Computed properties of CoPdHf3Si4 (Cm)

CoPdHf3Si4 was derived from Co2Hf3Si4 (C2/m) by replacing 50% of the Co by Pd in an ordered pattern.

Method
We optimised the atoms and lattice with plane-wave r2SCAN in our DFT code, keeping the symmetry. For comparison we relaxed it with the hybrid HSE06 (our DFT code), PBEsol (our DFT code) and the machine-learned potential PET-OMat-S.

Computing times, on virtual CPUs of a shared AMD EPYC server
Method | k-points | One run
r2SCAN (our DFT code) | 10×10×5 | 3.1 min on 2 CPUs
r2SCAN (VASP) | 10×10×5 | not given
PBEsol (our DFT code) | 10×10×5 | 3.3 min on 1 CPU
r2SCAN (our DFT code, second run) | 10×10×5 | 4.3 min on 1 CPU
rMS-RPBEl (VASP) | 10×10×5 | not given
HSE06 (our DFT code) | 10×10×5 | 3.4 min on 12 CPUs
PET-OMat-S | n/a | under 1 s on 1 CPU
One run is the wall time to compute the 9-atom cell from scratch, at fixed geometry with those k-points, plus any analysis of its bands, orbitals and charges, which differs between methods.

The properties listed below are for a state with no moment on Co. HSE06 tends to make a metal's bands too wide and its moments too large, so a GGA is often nearer to measurement. The density of states is a broadened average over interpolated bands, and can be 20% or more from the value at the Fermi level itself.

Structure
The crystal is monoclinic (Cm). Its primitive cell in POSCAR format:
CoPdHf3Si4
1.0
4.8568 -1.9859 -0.1042
4.8568 1.9859 -0.1042
-2.4759 0 7.2979
Si Pd Co Hf
4 1 1 3
Direct
0.0938 0.0938 0.4036
0.9109 0.9109 0.5666
0.2705 0.2705 0.9388
0.7133 0.7133 0.0711
0.3413 0.3413 0.6811
0.6699 0.6699 0.3356
0.9982 0.9982 0.0109
0.37 0.37 0.3031
0.6322 0.6322 0.6892

Properties
Property | Method and value
Formation energy (eV/atom) | r2SCAN gives −0.722, HSE06 gives −0.733, PBEsol gives −0.804, PET-OMat-S gives −0.728
Volume per atom (Å³) | r2SCAN gives 15.53, HSE06 gives 15.54, PBEsol gives 15.33, PET-OMat-S gives 15.76
Bulk modulus (GPa) | PET-OMat-S gives 159
Density of states within 0.4 eV of E_F (states/eV per atom) | r2SCAN gives 0.44, HSE06 gives 0.33, PBEsol gives 0.47

It has no band gap in r2SCAN, and the states at the Fermi level are mainly Hf d and Co d. It has none in HSE06 either.

Stability
At 0 K, PET-OMat-S finds no imaginary vibration in a supercell of 72 atoms. Its r2SCAN energy of mixing from Co2Hf3Si4 and Pd2Hf3Si4 in the C2/m structure is +21 meV/atom.